Relaxed structures: GaAlO3

In GaAlO3, every Ga atom was replaced by Sc, Y, In or Bi. Each began in the structure of GaAlO3, and the atoms and the lattice relaxed within its symmetry.

InAlO3 (R3c), held on the lattice of GaAlO3, relaxed in PBE:
{"group": "R3c", "cell": {"a": 4.934, "c": 13.336}, "sites": [["Al", "6a", 0, 0, 0.349], ["In", "6a", 0, 0, 0.1281], ["O", "18b", 0.0734, 0.3414, 0.9243]]}
